Relaxed structures: ScF3

In ScF3, every F atom was replaced by Cl or Br. Each began in the structure of ScF3, and the atoms and the lattice relaxed within its symmetry.

ScF3 (Pm-3m), relaxed in r2SCAN (our DFT code):
{"group": "Pm-3m", "cell": {"a": 4.03}, "sites": [["F", "3d", 0, 0, 0.5], ["Sc", "1a", 0, 0, 0]]}

ScF3 (Pm-3m), relaxed in PBEsol (Quantum ESPRESSO):
{"group": "Pm-3m", "cell": {"a": 4.016}, "sites": [["F", "3d", 0, 0, 0.5], ["Sc", "1a", 0, 0, 0]]}

ScF3 (Pm-3m), relaxed in r2SCAN+D3(BJ) (our DFT code):
{"group": "Pm-3m", "cell": {"a": 4.024}, "sites": [["F", "3d", 0, 0, 0.5], ["Sc", "1a", 0, 0, 0]]}

ScCl3 (Pm-3m), unstable to distortion according to a learned potential, relaxed in LDA (our DFT code):
{"group": "Pm-3m", "cell": {"a": 4.862}, "sites": [["Cl", "3d", 0, 0, 0.5], ["Sc", "1a", 0, 0, 0]]}

ScBr3 (Pm-3m), unstable to distortion according to a learned potential, relaxed in LDA (our DFT code):
{"group": "Pm-3m", "cell": {"a": 5.159}, "sites": [["Br", "3d", 0, 0, 0.5], ["Sc", "1a", 0, 0, 0]]}

ScBr3 (Pm-3m), unstable to distortion according to a learned potential, relaxed in r2SCAN+D3(BJ) (our DFT code):
{"group": "Pm-3m", "cell": {"a": 5.253}, "sites": [["Br", "3d", 0, 0, 0.5], ["Sc", "1a", 0, 0, 0]]}
